Orthorhombic Mn4Ga4AlIn3 from first principles

Mn4Ga4AlIn3 was derived from MnGaAl (Amm2) by replacing 75% of the Al by In in an ordered pattern.

How was it computed?
Structure relaxed by PBEsol in a DFT program. Relaxed separately: the machine-learned potential MACE-MPA-0 and r2SCAN.

Computing times, on virtual CPUs of a shared AMD EPYC server
Method | k-points | One run
PBEsol | 7×7×7 | 2.6 min on 2 CPUs
r2SCAN | 7×7×7 | 2.1 min on 2 CPUs
MACE-MPA-0 | n/a | under 1 s on 1 CPU
PBEsol+DMFT (w2dynamics) | 8×8×8 | not given
One run is the wall time to compute the 12-atom cell from scratch, at fixed geometry with those k-points, plus any analysis of its bands, orbitals and charges, which differs between methods. DMFT's k-points and times are for primitive cells, which can have fewer atoms, and one run covers its bands and all the iterations of its loop.

The formation energy's elemental references include antiferromagnetic fcc Mn. Bulk Mn4Ga4AlIn3 was computed with parallel spins. At its relaxed geometry under PBEsol, the lower of two antiparallel starts ends about 20 meV per magnetic atom lower, so the moment, gap and stability given are not the ground state's.

Where are the atoms?
data_Mn4Ga4AlIn3
_symmetry_space_group_name_H-M 'Imm2'
_symmetry_Int_Tables_number 44
_cell_length_a 5.416
_cell_length_b 8.621
_cell_length_c 8.83
_cell_angle_alpha 90
_cell_angle_beta 90
_cell_angle_gamma 90
loop_
_atom_site_label
_atom_site_fract_x
_atom_site_fract_y
_atom_site_fract_z
In1 0 0.2653 0.2536
In2 0 0 0.5129
Al1 0.5 0 0.0136
Mn1 0.262 0.2554 0.4997
Ga1 0 0.2609 0.7465
Ga2 0 0 0.9947
Ga3 0.5 0 0.4855

What does the calculation predict?
Property | Method and value
Formation energy (eV/atom) | PBEsol gives −0.022, MACE-MPA-0 gives −0.075
Spin moment per atom (μB) | PBEsol gives 0.51, r2SCAN gives 1.04
Volume per atom (Å³) | PBEsol gives 17.18, MACE-MPA-0 gives 18.32
Bulk modulus (GPa) | PBEsol gives 89, MACE-MPA-0 gives 71

It has no band gap in PBEsol, and the states at the Fermi level are mainly Mn d. Dynamical mean-field theory (PBEsol+DMFT in w2dynamics; U = 6 eV and J = 0.76 eV on Mn d) describes the paramagnet at 600 K. Such results depend on U and J. The paramagnet is a metal whose quasiparticles are damped, so its mass enhancement is rough. It has a mass enhancement of 3.7 and unscreened d moments of up to 1.7 μB.

What is known of its stability?
At 0 K, PBEsol finds no imaginary vibration at the zone centre. Its PBEsol energy of mixing from MnGaAl and MnGaIn in the Amm2 structure is +15 meV/atom.